Computed properties of Pb2Si6C7Ge (P3m1)

This crystal was modelled from Sn2Si6C7Ge (P3m1; itself made from SiC by substitution) by replacing Sn by Pb.

VASP relaxed the cell in PBEsol, with PBE PAW potentials (C, Si, Ge_d, Pb_d), a 520 eV cutoff, Gaussian smearing of 0.1 eV. A copy was also relaxed with the machine-learned potential MACE-MPA-0.

Computing times, on virtual CPUs of a shared server
Method | k-points | One run
PBEsol (VASP) | 11×11×2 | 4.6 min on 2 CPUs
r2SCAN+rVV10 (VASP) | 11×11×2 | 21 min on 4 CPUs
MACE-MPA-0 | n/a | under 1 s on 1 CPU
One run is the wall time to compute the 16-atom cell from scratch, at fixed geometry with those k-points, plus any analysis of its bands, orbitals and charges, which differs between methods.

An atom moved by 0.9 Å as the cell relaxed, so its bonds may not be those that it was built with. The density of states is a broadened average over interpolated bands, and can be 20% or more from the value at the Fermi level itself. The formation energy's elemental references include diamond-cubic C.

Trigonal, P3m1 (No. 156), with a = 3.202 Å, c = 24.625 Å
C 1b (1/3, 2/3, 0.3878), 1c (2/3, 1/3, 0.1868), 1a (0, 0, 0.2865), 1a (0, 0, 0.0530), 1c (2/3, 1/3, 0.5911), 1a (0, 0, 0.6926), 1a (0, 0, 0.4898)
Si 1b (1/3, 2/3, 0.4647), 1c (2/3, 1/3, 0.2616), 1a (0, 0, 0.3631), 1c (2/3, 1/3, 0.6681), 1a (0, 0, 0.7694), 1a (0, 0, 0.5664)
Ge 1b (1/3, 2/3, 0.8339)
Pb 1a (0, 0, 0.1407), 1b (1/3, 2/3, 0.9965)

At 0 K, MACE-MPA-0 finds it unstable, with imaginary vibration in a supercell of 64 atoms (down to 142i cm⁻¹). In PBEsol it is unstable against its elements.

Method | Formation energy (eV/atom) | Volume per atom (Å³) | Bulk modulus (GPa) | Density of states within 0.4 eV of E_F (states/eV per atom)
PBEsol | 0.400 | 13.67 | n/a | 0.13
MACE-MPA-0 | 0.365 | 13.60 | 114 | n/a

It has no band gap in PBEsol. The tight-binding model GFN1-xTB has no result, as it failed a test of convergence.